Relaxed structures: ScVO4

A uniaxial stress strained ScVO4 along [001]. Positive strain is tensile. The atoms and the rest of the lattice relaxed, so that the only stress is the imposed one.

ScVO4 (I41/amd), relaxed in vdW-DF3-opt2 (Quantum ESPRESSO):
{"group": "I4_1/amd", "origin": 2, "cell": {"a": 6.792, "c": 6.124}, "sites": [["O", "16h", 0, 0.0561, 0.6964], ["Sc", "4b", 0, 0.25, 0.375], ["V", "4a", 0, 0.25, 0.875]]}

ScVO4 (I41/amd), -1.2% uniaxial strain along [001], relaxed in HSE06 (VASP):
{"group": "I4_1/amd", "origin": 2, "cell": {"a": 6.813, "c": 6.035}, "sites": [["O", "16h", 0, 0.0585, 0.6966], ["Sc", "4b", 0, 0.25, 0.375], ["V", "4a", 0, 0.25, 0.875]]}

ScVO4 (I41/amd), -1.2% uniaxial strain along [001], relaxed in PBEsol (VASP):
{"group": "I4_1/amd", "origin": 2, "cell": {"a": 6.806, "c": 6.01}, "sites": [["O", "16h", 0, 0.0569, 0.6949], ["Sc", "4b", 0, 0.25, 0.375], ["V", "4a", 0, 0.25, 0.875]]}

ScVO4 (I41/amd), -1.2% uniaxial strain along [001], relaxed in r2SCAN (VASP):
{"group": "I4_1/amd", "origin": 2, "cell": {"a": 6.823, "c": 6.058}, "sites": [["O", "16h", 0, 0.0574, 0.6958], ["Sc", "4b", 0, 0.25, 0.375], ["V", "4a", 0, 0.25, 0.875]]}

ScVO4 (I41/amd), -1.2% uniaxial strain along [001], relaxed in vdW-DF3-opt2 (Quantum ESPRESSO):
{"group": "I4_1/amd", "origin": 2, "cell": {"a": 6.817, "c": 6.051}, "sites": [["O", "16h", 0, 0.0565, 0.6955], ["Sc", "4b", 0, 0.25, 0.375], ["V", "4a", 0, 0.25, 0.875]]}

ScVO4 (I41/amd), -2.4% uniaxial strain along [001], relaxed in HSE06 (VASP):
{"group": "I4_1/amd", "origin": 2, "cell": {"a": 6.839, "c": 5.962}, "sites": [["O", "16h", 0, 0.0589, 0.6957], ["Sc", "4b", 0, 0.25, 0.375], ["V", "4a", 0, 0.25, 0.875]]}

ScVO4 (I41/amd), -2.4% uniaxial strain along [001], relaxed in PBEsol (VASP):
{"group": "I4_1/amd", "origin": 2, "cell": {"a": 6.832, "c": 5.937}, "sites": [["O", "16h", 0, 0.0571, 0.6941], ["Sc", "4b", 0, 0.25, 0.375], ["V", "4a", 0, 0.25, 0.875]]}

ScVO4 (I41/amd), -2.4% uniaxial strain along [001], relaxed in r2SCAN (VASP):
{"group": "I4_1/amd", "origin": 2, "cell": {"a": 6.848, "c": 5.985}, "sites": [["O", "16h", 0, 0.0577, 0.695], ["Sc", "4b", 0, 0.25, 0.375], ["V", "4a", 0, 0.25, 0.875]]}

ScVO4 (I41/amd), -2.4% uniaxial strain along [001], relaxed in vdW-DF3-opt2 (Quantum ESPRESSO):
{"group": "I4_1/amd", "origin": 2, "cell": {"a": 6.842, "c": 5.977}, "sites": [["O", "16h", 0, 0.0567, 0.6947], ["Sc", "4b", 0, 0.25, 0.375], ["V", "4a", 0, 0.25, 0.875]]}

ScVO4 (I41/amd), -3.6% uniaxial strain along [001], relaxed in HSE06 (VASP):
{"group": "I4_1/amd", "origin": 2, "cell": {"a": 6.867, "c": 5.889}, "sites": [["O", "16h", 0, 0.0591, 0.6949], ["Sc", "4b", 0, 0.25, 0.375], ["V", "4a", 0, 0.25, 0.875]]}

ScVO4 (I41/amd), -3.6% uniaxial strain along [001], relaxed in PBEsol (VASP):
{"group": "I4_1/amd", "origin": 2, "cell": {"a": 6.858, "c": 5.864}, "sites": [["O", "16h", 0, 0.0572, 0.6935], ["Sc", "4b", 0, 0.25, 0.375], ["V", "4a", 0, 0.25, 0.875]]}

ScVO4 (I41/amd), -3.6% uniaxial strain along [001], relaxed in r2SCAN (VASP):
{"group": "I4_1/amd", "origin": 2, "cell": {"a": 6.874, "c": 5.911}, "sites": [["O", "16h", 0, 0.0578, 0.6944], ["Sc", "4b", 0, 0.25, 0.375], ["V", "4a", 0, 0.25, 0.875]]}

ScVO4 (I41/amd), -3.6% uniaxial strain along [001], relaxed in vdW-DF3-opt2 (Quantum ESPRESSO):
{"group": "I4_1/amd", "origin": 2, "cell": {"a": 6.868, "c": 5.904}, "sites": [["O", "16h", 0, 0.0568, 0.694], ["Sc", "4b", 0, 0.25, 0.375], ["V", "4a", 0, 0.25, 0.875]]}

ScVO4 (I41/amd), -3.6% uniaxial strain along [001], other dimensions held, relaxed in HSE06 (VASP):
{"group": "I4_1/amd", "origin": 2, "cell": {"a": 6.787, "c": 5.889}, "sites": [["O", "16h", 0, 0.0577, 0.6952], ["Sc", "4b", 0, 0.25, 0.375], ["V", "4a", 0, 0.25, 0.875]]}

ScVO4 (I41/amd), -3.6% uniaxial strain along [001], other dimensions held, relaxed in PBEsol (VASP):
{"group": "I4_1/amd", "origin": 2, "cell": {"a": 6.78, "c": 5.864}, "sites": [["O", "16h", 0, 0.0559, 0.6937], ["Sc", "4b", 0, 0.25, 0.375], ["V", "4a", 0, 0.25, 0.875]]}

ScVO4 (I41/amd), -3.6% uniaxial strain along [001], other dimensions held, relaxed in r2SCAN (VASP):
{"group": "I4_1/amd", "origin": 2, "cell": {"a": 6.798, "c": 5.911}, "sites": [["O", "16h", 0, 0.0565, 0.6945], ["Sc", "4b", 0, 0.25, 0.375], ["V", "4a", 0, 0.25, 0.875]]}

ScVO4 (I41/amd), -3.6% uniaxial strain along [001], other dimensions held, relaxed in vdW-DF3-opt2 (Quantum ESPRESSO):
{"group": "I4_1/amd", "origin": 2, "cell": {"a": 6.792, "c": 5.904}, "sites": [["O", "16h", 0, 0.0556, 0.6942], ["Sc", "4b", 0, 0.25, 0.375], ["V", "4a", 0, 0.25, 0.875]]}
